Crystal record: SrMgLa2 (Fm-3m)

This crystal was built from CaMgLa2 (Fm-3m) by replacing Ca by Sr.

How was it computed?
We optimised the atoms and lattice with plane-wave r2SCAN in our DFT code, keeping the symmetry. For comparison we relaxed it with PBEsol (our DFT code).

Computing times, on virtual CPUs of a shared AMD EPYC server
Method | k-points | One run
r2SCAN (our DFT code) | 8×8×8 | 32 s on 1 CPU
PBEsol (our DFT code) | 8×8×8 | 12 s on 1 CPU
r2SCAN+SOC (our DFT code) | 8×8×8 | 2.1 min on 1 CPU
MS-PBEl (VASP) | 8×8×8 | not given
HSE06 (our DFT code) | 7×7×7 | 39 s on 4 CPUs
One run is the wall time to compute the 4-atom cell from scratch, at fixed geometry with those k-points, plus any analysis of its bands, orbitals and charges, which differs between methods.

The plasma energy is the unscreened one, from the bands' slopes on the Fermi surface, which was sampled on a fine grid of its own, and not on the k-mesh. It is not the plasmon's energy, which is shifted by transitions between bands. Among metals that have been measured, Drude fits to optical data mostly come within 10% of such values for simple and noble metals. They are up to about 40% lower for transition metals and their compounds, and lower still for strongly correlated ones. The resistivity is only the part that phonons cause in a perfect, ordered crystal, by the Boltzmann equation with harmonic phonons and no thermal expansion. In tests, half of 74 compounds measured 1.1 to 2 times r2SCAN's value, or 1.2 to 2.1 times PBEsol's, in part from their defects. A quarter measured more, carbides often several times as much, and a few about a third less than was computed. With a mean free path under about 3 nm a real metal's resistivity begins to saturate. That is left out, and may be why PBEsol puts titanium's and vanadium's about 25% high. Vanadium's is 60% high in r2SCAN, which makes its coupling too strong.

Where are the atoms?
The crystal is cubic (Fm-3m). Its primitive cell in extended XYZ format, in Å:
4
Lattice="0 4.1991 4.1991 4.1991 0 4.1991 4.1991 4.1991 0" pbc="T T T"
Mg 4.199 4.199 4.199
Sr 0 0 0
La 2.1 2.1 2.1
La 6.299 6.299 6.299

What is known of its stability?
At 0 K, r2SCAN finds an imaginary vibration in a supercell of 108 atoms, which may only come from too few k-points, though PBEsol finds no imaginary vibration in a supercell of 32 atoms. In r2SCAN it is unstable against its elements.

What does the calculation predict?
Property | r2SCAN | PBEsol
Formation energy (eV/atom) | 0.090 | 0.118
Volume per atom (Å³) | 37.02 | 34.73
Resistivity from phonons at 300 K (mean over directions), in μΩ cm | n/a | 119
Drude plasma energy (mean over directions), in eV | 3.03 | 3.01

It has no band gap in r2SCAN, and the states at the Fermi level are mainly La d. It has none in HSE06 either.